Relaxed structures: Al3B5N8

In Al3B5N8, one Al atom in 6 (site 1 of 3) was replaced by Zn or Ge. All runs used one cell of 32 atoms, in which the atoms and the lattice relaxed.

Zn substituting for Al (site 1 of 3) in Al3B5N8 (Cm), 1 in 6, relaxed in r2SCAN (VASP):
32
Lattice="-0.0002 5.5028 -0.0002 -0.4236 2.7513 4.7757 9.2194 -1.376 0.0104" pbc="T T T"
N 2.083 -0.001 0.181
N 1.992 2.752 0.166
Al 6.736 0.001 0.59
Al 6.739 2.751 0.591
N 8.515 0.034 0.751
N 8.517 2.717 0.751
B 4.455 1.377 1.248
B 4.468 4.126 1.255
N 5.952 1.377 1.462
N 5.981 4.126 1.478
B 2.301 2.752 1.828
B 2.322 5.501 1.812
N 3.837 2.753 1.966
N 3.849 5.5 1.977
Al -0.197 4.131 2.42
Al -0.197 6.875 2.42
N 1.713 1.38 2.586
N 1.71 4.122 2.585
B 6.441 1.375 2.931
B 6.463 4.128 2.949
N 7.994 1.376 3.031
N 8.077 4.127 3.122
B 4.292 2.753 3.562
N 5.841 2.755 3.6
B 4.297 5.5 3.564
N 5.847 5.499 3.601
B 2.171 4.117 4.217
B 2.174 6.888 4.22
N 3.719 4.134 4.333
N 3.727 6.871 4.336
Zn -0.223 2.752 4.684
Al -0.296 5.503 4.733

Zn substituting for Al (site 1 of 3) in Al3B5N8 (Cm), 1 in 6, relaxed in PBEsol (VASP):
32
Lattice="0.0001 5.4848 0 -0.4255 2.7424 4.7627 9.2394 -1.3711 0.0083" pbc="T T T"
N 2.095 -0.001 0.176
N 2.012 2.743 0.164
Al 6.753 0.001 0.589
Al 6.756 2.742 0.59
N 8.538 0.026 0.745
N 8.54 2.716 0.745
B 4.458 1.372 1.239
B 4.472 4.113 1.246
N 5.954 1.372 1.462
N 5.982 4.113 1.478
B 2.309 2.744 1.82
B 2.327 5.484 1.806
N 3.845 2.744 1.959
N 3.857 5.483 1.969
Al -0.193 4.116 2.422
Al -0.192 6.854 2.422
N 1.73 1.374 2.579
N 1.727 4.111 2.579
B 6.443 1.371 2.927
B 6.467 4.114 2.944
N 7.994 1.371 3.022
N 8.072 4.113 3.113
B 4.297 2.745 3.553
N 5.846 2.746 3.585
B 4.302 5.483 3.555
N 5.852 5.482 3.586
B 2.179 4.105 4.201
B 2.183 6.865 4.204
N 3.729 4.12 4.321
N 3.737 6.85 4.324
Zn -0.212 2.743 4.664
Al -0.287 5.484 4.72

Ge substituting for Al (site 1 of 3) in Al3B5N8 (Cm), 1 in 6, spin-polarized, relaxed in r2SCAN (VASP):
32
Lattice="0.0002 5.5082 -0.0004 -0.3932 2.7537 4.7809 9.2301 -1.3769 0.0688" pbc="T T T"
N 2 2.755 0.201
N 2.072 -0.001 0.272
Al 6.768 -0.002 0.617
Al 6.768 2.756 0.618
N 8.6 -0.02 0.78
N 8.597 2.772 0.781
B 4.469 1.378 1.266
B 4.491 4.131 1.291
N 5.968 1.377 1.47
N 6.016 4.131 1.509
B 2.327 2.756 1.871
B 2.348 5.507 1.879
N 3.863 2.757 1.999
N 3.878 5.504 2.015
Al -0.195 4.117 2.434
Al -0.19 6.9 2.435
N 1.747 1.375 2.623
N 1.739 4.132 2.623
B 6.415 1.377 2.946
N 7.933 1.377 3.031
B 6.483 4.132 2.987
N 8.103 4.131 3.178
B 4.314 2.76 3.605
N 5.856 2.758 3.638
B 4.322 5.503 3.606
N 5.863 5.505 3.64
B 2.198 4.139 4.258
B 2.207 6.877 4.263
N 3.736 4.133 4.374
N 3.753 6.883 4.381
Ge -0.229 2.751 4.605
Al -0.253 5.509 4.712

Ge substituting for Al (site 1 of 3) in Al3B5N8 (Cm), 1 in 6, spin-polarized, relaxed in PBEsol (VASP):
32
Lattice="0.0003 5.4966 -0.0001 -0.3914 2.7482 4.7728 9.2393 -1.3739 0.0726" pbc="T T T"
N 2.015 2.75 0.206
N 2.08 -0.001 0.272
Al 6.776 -0.001 0.618
Al 6.778 2.75 0.619
N 8.611 -0.021 0.781
N 8.611 2.769 0.781
B 4.469 1.375 1.264
B 4.491 4.122 1.288
N 5.968 1.375 1.476
N 6.012 4.122 1.512
B 2.331 2.75 1.869
B 2.351 5.495 1.88
N 3.867 2.751 1.999
N 3.882 5.494 2.013
Al -0.189 4.11 2.431
Al -0.186 6.882 2.432
N 1.76 1.372 2.625
N 1.754 4.125 2.624
B 6.414 1.374 2.948
N 7.938 1.374 3.029
B 6.485 4.123 2.986
N 8.091 4.123 3.174
B 4.316 2.753 3.601
N 5.859 2.751 3.628
B 4.324 5.492 3.604
N 5.865 5.494 3.631
B 2.204 4.13 4.252
B 2.213 6.863 4.257
N 3.745 4.124 4.37
N 3.761 6.869 4.377
Ge -0.22 2.747 4.595
Al -0.241 5.496 4.697
